Relaxed structures: SnF2

Films of SnF2 with (001) faces were cut to different thicknesses. Each has the bulk's composition, and bare surfaces. The in-plane lattice was held at the bulk's, and all atoms relaxed.

The (001) surface of SnF2 (P41212), 6.1 Å film, relaxed in PBEsol (VASP):
9
Lattice="5.0489 0 0 0 5.0489 0 0 0 18.3192" pbc="T T F"
F 4.269 3.658 7.117
Sn 2.329 2.83 7.297
F 1.423 0.767 7.734
F 3.574 1.86 8.963
Sn 5.004 5.004 9.16
F 1.86 3.574 9.357
F 0.767 1.423 10.585
Sn 2.83 2.329 11.022
F 3.658 4.269 11.203

The (001) surface of SnF2 (P41212), 8.2 Å film, relaxed in PBEsol (VASP):
12
Lattice="5.0489 0 0 0 5.0489 0 0 0 20.3649" pbc="T T F"
Sn 2.259 2.577 6.732
F 3.813 4.176 7.075
F 0.971 0.815 7.253
F 3.486 1.705 8.173
F 1.293 3.382 8.397
Sn 4.796 5.016 8.717
Sn 2.778 2.491 11.648
F 1.231 0.858 11.968
F 4.088 4.229 12.192
F 1.553 3.34 13.112
F 3.76 1.652 13.289
Sn 0.266 0.053 13.633
